Relaxed structures: MgZnO2

In strained MgZnO2, one Zn atom in 8 was replaced by In, Sb or Bi. All runs used one cell of 32 atoms, in which the atoms and the lattice normal to the strained plane relaxed.

MgZnO2 (P4/mmm), under +3% of biaxial strain in the (001) plane, relaxed in PBE (VASP):
{"group": "P4/mmm", "cell": {"a": 3.131, "c": 4.182}, "sites": [["Mg", "1a", 0, 0, 0], ["O", "1b", 0, 0, 0.5], ["O", "1c", 0.5, 0.5, 0], ["Zn", "1d", 0.5, 0.5, 0.5]]}

In substituting for Zn in MgZnO2 (P4/mmm), under +3% of biaxial strain in the (001) plane, 1 in 8, relaxed in PBE (VASP):
{"group": "I4/mmm", "cell": {"a": 8.857, "c": 8.552}, "sites": [["In", "2a", 0, 0, 0], ["Mg", "16n", 0, 0.2543, 0.2534], ["O", "4d", 0, 0.5, 0.25], ["O", "4e", 0, 0, 0.2558], ["O", "8f", 0.25, 0.25, 0.25], ["O", "8i", 0, 0.2526, 0], ["O", "8j", 0, 0.2514, 0.5], ["Zn", "2b", 0, 0, 0.5], ["Zn", "4c", 0, 0.5, 0], ["Zn", "8h", 0.2461, 0.2461, 0.5]]}

Sb substituting for Zn in MgZnO2 (P4/mmm), under +3% of biaxial strain in the (001) plane, 1 in 8, relaxed in PBE (VASP):
{"group": "I4/mmm", "cell": {"a": 8.857, "c": 8.663}, "sites": [["Mg", "16n", 0, 0.2564, 0.2556], ["O", "4d", 0, 0.5, 0.25], ["O", "4e", 0, 0, 0.2603], ["O", "8f", 0.25, 0.25, 0.25], ["O", "8i", 0, 0.26, 0], ["O", "8j", 0, 0.2502, 0.5], ["Sb", "2a", 0, 0, 0], ["Zn", "2b", 0, 0, 0.5], ["Zn", "4c", 0, 0.5, 0], ["Zn", "8h", 0.2444, 0.2444, 0.5]]}

Bi substituting for Zn in MgZnO2 (P4/mmm), under +3% of biaxial strain in the (001) plane, 1 in 8, relaxed in PBE (VASP):
{"group": "I4/mmm", "cell": {"a": 8.857, "c": 8.732}, "sites": [["Bi", "2a", 0, 0, 0], ["Mg", "16n", 0, 0.2576, 0.2574], ["O", "4d", 0, 0.5, 0.25], ["O", "4e", 0, 0, 0.2651], ["O", "8f", 0.25, 0.25, 0.25], ["O", "8i", 0, 0.265, 0], ["O", "8j", 0, 0.2505, 0.5], ["Zn", "2b", 0, 0, 0.5], ["Zn", "4c", 0, 0.5, 0], ["Zn", "8h", 0.2437, 0.2437, 0.5]]}
